Relaxed structures: Gd3Cu3Sb4

In Gd3Cu3Sb4, one Sb atom in 16 was replaced by Si or Sn. All runs used one cell of 40 atoms, in which the atoms and the lattice relaxed.

Si substituting for Sb in Gd3Cu3Sb4 (I-43d), 1 in 16, spin-polarized, relaxed in PBEsol:
{"group": "R3", "cell": {"a": 13.381, "c": 16.427}, "sites": [["Cu", "9b", 0.166, 0.4572, 0.9585], ["Cu", "9b", 0.1666, 0.7096, 0.7092], ["Cu", "9b", 0.1669, 0.7086, 0.2083], ["Cu", "9b", 0.1753, 0.4698, 0.4598], ["Gd", "9b", 0.0411, 0.8362, 0.709], ["Gd", "9b", 0.0414, 0.8326, 0.209], ["Gd", "9b", 0.042, 0.205, 0.9565], ["Gd", "9b", 0.0427, 0.211, 0.4587], ["Sb", "3a", 0, 0, 0.0783], ["Sb", "3a", 0, 0, 0.3295], ["Sb", "3a", 0, 0, 0.5783], ["Sb", "9b", 0.1118, 0.3839, 0.807], ["Sb", "9b", 0.1132, 0.7273, 0.0571], ["Sb", "9b", 0.1135, 0.3868, 0.3077], ["Sb", "9b", 0.1145, 0.7273, 0.5573], ["Si", "3a", 0, 0, 0.82]]}

Si substituting for Sb in Gd3Cu3Sb4 (I-43d), 1 in 16, spin-polarized, relaxed in r2SCAN:
{"group": "R3", "cell": {"a": 13.569, "c": 16.591}, "sites": [["Cu", "9b", 0.1664, 0.4584, 0.9586], ["Cu", "9b", 0.1664, 0.7087, 0.7089], ["Cu", "9b", 0.1669, 0.7081, 0.2085], ["Cu", "9b", 0.1766, 0.4717, 0.46], ["Gd", "9b", 0.0412, 0.8321, 0.2089], ["Gd", "9b", 0.0413, 0.8342, 0.7093], ["Gd", "9b", 0.0419, 0.2086, 0.9579], ["Gd", "9b", 0.0425, 0.212, 0.4593], ["Sb", "3a", 0, 0, 0.0748], ["Sb", "3a", 0, 0, 0.3277], ["Sb", "3a", 0, 0, 0.5771], ["Sb", "9b", 0.1131, 0.383, 0.8075], ["Sb", "9b", 0.1149, 0.7294, 0.0578], ["Sb", "9b", 0.1149, 0.3855, 0.3084], ["Sb", "9b", 0.1156, 0.7289, 0.5578], ["Si", "3a", 0, 0, 0.8119]]}

Sn substituting for Sb in Gd3Cu3Sb4 (I-43d), 1 in 16, spin-polarized, relaxed in PBEsol:
{"group": "R3", "cell": {"a": 13.468, "c": 16.367}, "sites": [["Cu", "9b", 0.1662, 0.7078, 0.7082], ["Cu", "9b", 0.1663, 0.4589, 0.4586], ["Cu", "9b", 0.167, 0.4594, 0.9582], ["Cu", "9b", 0.1671, 0.7083, 0.2088], ["Gd", "9b", 0.0413, 0.832, 0.2086], ["Gd", "9b", 0.0413, 0.8319, 0.7095], ["Gd", "9b", 0.0414, 0.2105, 0.9583], ["Gd", "9b", 0.0419, 0.2084, 0.4587], ["Sb", "3a", 0, 0, 0.076], ["Sb", "3a", 0, 0, 0.3291], ["Sb", "3a", 0, 0, 0.5808], ["Sb", "9b", 0.1131, 0.3869, 0.8065], ["Sb", "9b", 0.1133, 0.3861, 0.307], ["Sb", "9b", 0.1138, 0.7272, 0.5566], ["Sb", "9b", 0.1138, 0.7268, 0.0567], ["Sn", "3a", 0, 0, 0.827]]}

Sn substituting for Sb in Gd3Cu3Sb4 (I-43d), 1 in 16, spin-polarized, relaxed in r2SCAN:
{"group": "R3", "cell": {"a": 13.647, "c": 16.553}, "sites": [["Cu", "9b", 0.1661, 0.7074, 0.7079], ["Cu", "9b", 0.1663, 0.4596, 0.4586], ["Cu", "9b", 0.1671, 0.4599, 0.9582], ["Cu", "9b", 0.1673, 0.7082, 0.209], ["Gd", "9b", 0.0409, 0.8305, 0.7101], ["Gd", "9b", 0.0412, 0.2115, 0.9586], ["Gd", "9b", 0.0413, 0.8319, 0.2086], ["Gd", "9b", 0.0418, 0.2087, 0.4591], ["Sb", "3a", 0, 0, 0.0728], ["Sb", "3a", 0, 0, 0.3268], ["Sb", "3a", 0, 0, 0.5791], ["Sb", "9b", 0.1145, 0.3844, 0.3078], ["Sb", "9b", 0.1149, 0.386, 0.8071], ["Sb", "9b", 0.1151, 0.7301, 0.5572], ["Sb", "9b", 0.1156, 0.7298, 0.0574], ["Sn", "3a", 0, 0, 0.8229]]}
